Relaxed structures: MnFeSi2

In MnFeSi2, every Mn atom was replaced by Ti or Cr. Each began in the structure of MnFeSi2, and the atoms and the lattice relaxed within its symmetry.

MnFeSi2 (Fm-3m), relaxed in PBEsol (VASP):
{"group": "Fm-3m", "cell": {"a": 5.497}, "sites": [["Fe", "4b", 0, 0, 0.5], ["Mn", "4a", 0, 0, 0], ["Si", "8c", 0.25, 0.25, 0.25]]}

MnFeSi2 (Fm-3m), relaxed in r2SCAN (GPAW):
{"group": "Fm-3m", "cell": {"a": 5.514}, "sites": [["Fe", "4b", 0, 0, 0.5], ["Mn", "4a", 0, 0, 0], ["Si", "8c", 0.25, 0.25, 0.25]]}

MnFeSi2 (Fm-3m), relaxed in OFR2 (VASP):
{"group": "Fm-3m", "cell": {"a": 5.489}, "sites": [["Fe", "4b", 0, 0, 0.5], ["Mn", "4a", 0, 0, 0], ["Si", "8c", 0.25, 0.25, 0.25]]}

TiFeSi2 (Fm-3m), spin-polarized, unstable to distortion according to a learned potential, relaxed in r2SCAN (GPAW):
{"group": "Fm-3m", "cell": {"a": 5.889}, "sites": [["Fe", "4b", 0, 0, 0.5], ["Si", "8c", 0.25, 0.25, 0.25], ["Ti", "4a", 0, 0, 0]]}

TiFeSi2 (Fm-3m), spin-polarized, unstable to distortion according to a learned potential, relaxed in OFR2 (VASP):
{"group": "Fm-3m", "cell": {"a": 5.852}, "sites": [["Fe", "4b", 0, 0, 0.5], ["Si", "8c", 0.25, 0.25, 0.25], ["Ti", "4a", 0, 0, 0]]}

CrFeSi2 (Fm-3m), spin-polarized, relaxed in r2SCAN (GPAW):
{"group": "Fm-3m", "cell": {"a": 5.623}, "sites": [["Cr", "4a", 0, 0, 0], ["Fe", "4b", 0, 0, 0.5], ["Si", "8c", 0.25, 0.25, 0.25]]}

CrFeSi2 (Fm-3m), spin-polarized, relaxed in OFR2 (VASP):
{"group": "Fm-3m", "cell": {"a": 5.59}, "sites": [["Cr", "4a", 0, 0, 0], ["Fe", "4b", 0, 0, 0.5], ["Si", "8c", 0.25, 0.25, 0.25]]}

TiFeSi2 (Fm-3m), held on the lattice of MnFeSi2, spin-polarized, relaxed in PBEsol (VASP):
{"group": "Fm-3m", "cell": {"a": 5.497}, "sites": [["Fe", "4b", 0, 0, 0.5], ["Si", "8c", 0.25, 0.25, 0.25], ["Ti", "4a", 0, 0, 0]]}

TiFeSi2 (Fm-3m), held on the lattice of MnFeSi2, spin-polarized, relaxed in r2SCAN (GPAW):
{"group": "Fm-3m", "cell": {"a": 5.514}, "sites": [["Fe", "4b", 0, 0, 0.5], ["Si", "8c", 0.25, 0.25, 0.25], ["Ti", "4a", 0, 0, 0]]}

TiFeSi2 (Fm-3m), held on the lattice of MnFeSi2, spin-polarized, relaxed in OFR2 (VASP):
{"group": "Fm-3m", "cell": {"a": 5.489}, "sites": [["Fe", "4b", 0, 0, 0.5], ["Si", "8c", 0.25, 0.25, 0.25], ["Ti", "4a", 0, 0, 0]]}
